Relaxed structures: MgZn3O4

In MgZn3O4, every Zn atom was replaced by Sn or Hg. Each began in the structure of MgZn3O4, and the atoms and the lattice relaxed within its symmetry.

MgZn3O4 (Cmcm), relaxed in PBEsol:
{"group": "Cmcm", "cell": {"a": 7.796, "b": 7.797, "c": 6.497}, "sites": [["Mg", "4c", 0, 0.3222, 0.75], ["O", "8f", 0, 0.183, 0.5009], ["O", "8g", 0.1827, 0.4994, 0.25], ["Zn", "4c", 0, 0.3156, 0.25], ["Zn", "8e", 0.1805, 0, 0]]}

MgSn3O4 (Cmcm), held on the lattice of MgZn3O4, relaxed in PBEsol:
{"group": "Cmcm", "cell": {"a": 7.796, "b": 7.797, "c": 6.497}, "sites": [["Mg", "4c", 0, 0.4149, 0.75], ["O", "8f", 0, 0.2556, 0.5523], ["O", "8g", 0.1688, 0.4085, 0.25], ["Sn", "4c", 0, 0.2125, 0.25], ["Sn", "8e", 0.1894, 0, 0]]}
